Relaxed structures: InGa7Se4S4

In InGa7Se4S4, one Se atom in 8 (site 3 of 4) was replaced by As or Bi. All runs used one cell of 32 atoms, in which the atoms and the lattice relaxed.

InGa7Se4S4 (Pm), relaxed in HSE06+D3(BJ):
{"group": "Pm", "cell": {"a": 6.373, "b": 3.677, "c": 15.559, "beta": 90.29}, "sites": [["Ga", "1a", 0.0013, 0, 0.9246], ["Ga", "1a", 0.6609, 0, 0.5849], ["Ga", "1a", 0.999, 0, 0.0809], ["Ga", "1b", 0.1583, 0.5, 0.4159], ["Ga", "1b", 0.1649, 0.5, 0.5744], ["Ga", "1b", 0.5035, 0.5, 0.9257], ["Ga", "1b", 0.5091, 0.5, 0.0818], ["In", "1a", 0.6681, 0, 0.4194], ["S", "1a", 0.3147, 0, 0.3496], ["S", "1a", 0.3257, 0, 0.6424], ["S", "1a", 0.6717, 0, 0.1474], ["S", "1b", 0.8448, 0.5, 0.341], ["Se", "1a", 0.6664, 0, 0.8489], ["Se", "1b", 0.1698, 0.5, 0.8495], ["Se", "1b", 0.1717, 0.5, 0.1558], ["Se", "1b", 0.8369, 0.5, 0.6577]]}

As substituting for Se (site 3 of 4) in InGa7Se4S4 (Pm), 1 in 8, relaxed in r2SCAN+D3(BJ):
32
Lattice="0 -7.4493 0 -6.4519 -3.7246 0.0106 0.0283 -3.7246 -15.5729" pbc="T T T"
Ga -3.22 -9.312 -14.381
Ga 0.008 -7.449 -14.379
Ga -3.22 -5.587 -14.386
Ga 0.008 -3.725 -14.379
Se -4.287 -11.177 -13.218
Se -1.069 -9.312 -13.22
Se -4.287 -7.446 -13.218
Se -1.073 -5.587 -13.224
As -5.38 -5.587 -10.27
Se -5.361 -9.312 -10.171
S -2.081 -7.454 -9.946
S -2.081 -3.72 -9.946
Ga -4.267 -11.242 -9.169
Ga -4.267 -7.381 -9.169
Ga -0.975 -9.312 -8.991
Ga -1.049 -5.587 -8.952
In -4.3 -11.168 -6.572
In -4.3 -7.455 -6.572
Ga -1.015 -9.312 -6.513
Ga -1.012 -5.587 -6.487
S -2.024 -7.451 -5.473
S -2.024 -3.723 -5.473
S -5.447 -5.587 -5.353
S -5.446 -9.312 -5.334
Se -1.101 -5.587 -2.393
Se -1.099 -1.862 -2.391
S -4.328 -7.448 -2.24
S -4.328 -3.725 -2.24
Ga -6.447 -11.173 -1.23
Ga -3.278 -9.312 -1.244
Ga -6.447 -7.45 -1.23
Ga -3.278 -5.587 -1.243

As substituting for Se (site 3 of 4) in InGa7Se4S4 (Pm), 1 in 8, relaxed in rVV10:
32
Lattice="0 -7.6143 0 -6.5931 -3.8072 0.0084 0.0235 -3.8072 -15.5932" pbc="T T T"
Ga -3.297 -9.518 -14.392
Ga 0.001 -7.613 -14.386
Ga -3.296 -5.711 -14.395
Ga 0.001 -3.808 -14.386
Se -4.387 -11.425 -13.2
Se -1.101 -9.518 -13.2
Se -4.387 -7.611 -13.2
Se -1.104 -5.711 -13.2
As -5.498 -13.325 -10.345
Se -5.477 -9.518 -10.215
S -2.13 -7.617 -9.988
S -2.13 -3.804 -9.988
Ga -4.362 -11.501 -9.192
Ga -4.362 -7.535 -9.192
Ga -0.994 -9.518 -9.02
Ga -1.078 -5.711 -8.971
In -4.392 -11.416 -6.543
Ga -1.042 -9.518 -6.494
In -4.392 -7.62 -6.543
Ga -1.04 -5.711 -6.459
S -2.069 -7.615 -5.425
S -2.069 -3.806 -5.425
S -5.57 -9.518 -5.296
S -5.571 -5.711 -5.313
Se -1.123 -5.711 -2.454
Se -1.122 -1.904 -2.453
S -4.425 -7.614 -2.294
S -4.425 -3.807 -2.294
Ga -6.587 -11.421 -1.267
Ga -3.35 -9.518 -1.282
Ga -6.587 -7.615 -1.267
Ga -3.351 -5.711 -1.282

As substituting for Se (site 3 of 4) in InGa7Se4S4 (Pm), 1 in 8, relaxed in r2SCAN+D3(BJ)-ATM:
32
Lattice="0 -7.4571 0 -6.4583 -3.7286 0.0114 0.0302 -3.7286 -15.6528" pbc="T T T"
Ga -3.22 -9.321 -14.458
Ga 0.011 -7.457 -14.458
Ga -3.221 -5.593 -14.462
Ga 0.011 -3.729 -14.458
Se -4.29 -11.189 -13.294
Se -1.067 -9.321 -13.298
Se -4.29 -7.454 -13.294
Se -1.071 -5.593 -13.303
As -5.384 -5.593 -10.305
Se -5.367 -9.321 -10.215
S -2.082 -7.461 -9.987
S -2.082 -3.725 -9.987
Ga -4.27 -11.251 -9.211
Ga -4.27 -7.392 -9.211
Ga -0.978 -9.321 -9.033
Ga -1.05 -5.593 -8.992
In -4.303 -11.178 -6.611
Ga -1.017 -9.321 -6.553
In -4.303 -7.464 -6.611
Ga -1.013 -5.593 -6.526
S -2.025 -7.458 -5.513
S -2.025 -3.727 -5.513
S -5.452 -9.321 -5.372
S -5.452 -5.593 -5.396
Se -1.102 -5.593 -2.393
Se -1.1 -1.864 -2.391
S -4.333 -7.456 -2.238
S -4.333 -3.729 -2.238
Ga -6.453 -11.185 -1.23
Ga -3.281 -9.321 -1.243
Ga -6.453 -7.458 -1.23
Ga -3.28 -5.593 -1.242

Bi substituting for Se (site 3 of 4) in InGa7Se4S4 (Pm), 1 in 8, relaxed in r2SCAN+D3(BJ):
32
Lattice="0 -7.3954 0 -6.4873 -3.6977 -0.0166 -0.0376 -3.6977 -16.0844" pbc="T T T"
Ga -3.33 -9.244 -15.027
Ga -0.08 -7.387 -14.982
Ga -3.319 -5.547 -14.991
Ga -0.08 -3.706 -14.982
Se -4.407 -11.083 -13.834
Se -1.192 -9.244 -13.843
Se -4.407 -7.406 -13.834
Se -1.176 -5.547 -13.8
Bi -5.486 -12.942 -10.921
Se -5.389 -9.244 -10.4
S -2.09 -7.399 -10.114
S -2.09 -3.694 -10.114
Ga -4.26 -11.171 -9.298
Ga -4.26 -7.317 -9.298
Ga -1.024 -9.244 -9.093
Ga -1.041 -5.547 -9.106
In -4.336 -11.094 -6.712
In -4.336 -7.394 -6.712
Ga -1.036 -9.244 -6.628
Ga -1.022 -5.547 -6.635
S -2.058 -7.387 -5.606
S -2.058 -3.706 -5.606
S -5.5 -9.244 -5.487
S -5.506 -5.547 -5.485
Se -1.118 -5.547 -2.489
Se -1.124 -1.849 -2.489
S -4.37 -7.401 -2.354
S -4.37 -3.692 -2.354
Ga -3.313 -5.547 -1.37
Ga -3.307 -9.244 -1.341
Ga -0.008 -7.399 -1.332
Ga -0.008 -3.695 -1.332

Bi substituting for Se (site 3 of 4) in InGa7Se4S4 (Pm), 1 in 8, relaxed in rVV10:
32
Lattice="0 -7.5661 0 -6.6422 -3.783 -0.0146 -0.0338 -3.783 -16.0177" pbc="T T T"
Ga -3.401 -9.458 -14.945
Ga -0.076 -7.556 -14.889
Ga -3.391 -5.675 -14.897
Ga -0.076 -3.793 -14.889
Se -4.502 -11.335 -13.719
Se -1.217 -9.458 -13.728
Se -4.502 -7.58 -13.719
Se -1.198 -5.675 -13.676
Bi -5.617 -13.241 -10.933
Se -5.518 -9.458 -10.408
S -2.143 -7.568 -10.119
S -2.143 -3.782 -10.119
Ga -4.352 -11.432 -9.286
Ga -4.352 -7.483 -9.286
Ga -1.042 -9.458 -9.093
Ga -1.071 -5.675 -9.097
In -4.436 -11.35 -6.646
Ga -1.069 -9.458 -6.579
In -4.436 -7.565 -6.646
Ga -1.052 -5.675 -6.579
S -2.105 -7.556 -5.529
S -2.105 -3.793 -5.529
S -5.636 -9.458 -5.417
S -5.642 -5.675 -5.418
Se -1.139 -5.675 -2.538
Se -1.149 -1.892 -2.535
S -4.474 -7.574 -2.393
S -4.474 -3.775 -2.393
Ga -3.385 -9.458 -1.363
Ga -0.005 -7.569 -1.355
Ga -3.39 -5.675 -1.402
Ga -0.005 -3.78 -1.355

Bi substituting for Se (site 3 of 4) in InGa7Se4S4 (Pm), 1 in 8, relaxed in r2SCAN+D3(BJ)-ATM:
32
Lattice="0 -7.4023 0 -6.4926 -3.7012 -0.0171 -0.0388 -3.7012 -16.1802" pbc="T T T"
Ga -3.334 -9.253 -15.121
Ga -0.082 -7.395 -15.08
Ga -3.324 -5.552 -15.088
Ga -0.082 -3.709 -15.08
Se -4.413 -11.095 -13.931
Se -1.193 -9.253 -13.939
Se -4.413 -7.411 -13.931
Se -1.178 -5.552 -13.9
Bi -5.493 -12.954 -10.973
Se -5.394 -9.253 -10.447
S -2.092 -7.406 -10.159
S -2.092 -3.697 -10.159
Ga -4.265 -11.183 -9.345
Ga -4.265 -7.323 -9.345
Ga -1.043 -5.552 -9.152
Ga -1.025 -9.253 -9.139
In -4.339 -11.106 -6.757
In -4.339 -7.4 -6.757
Ga -1.036 -9.253 -6.672
Ga -1.023 -5.552 -6.68
S -2.059 -7.394 -5.652
S -2.059 -3.709 -5.652
S -5.504 -9.253 -5.534
S -5.51 -5.552 -5.529
Se -1.119 -5.552 -2.493
Se -1.125 -1.851 -2.493
S -4.373 -7.408 -2.356
S -4.373 -3.696 -2.356
Ga -3.315 -5.552 -1.371
Ga -3.31 -9.253 -1.345
Ga -0.008 -7.405 -1.336
Ga -0.008 -3.698 -1.336
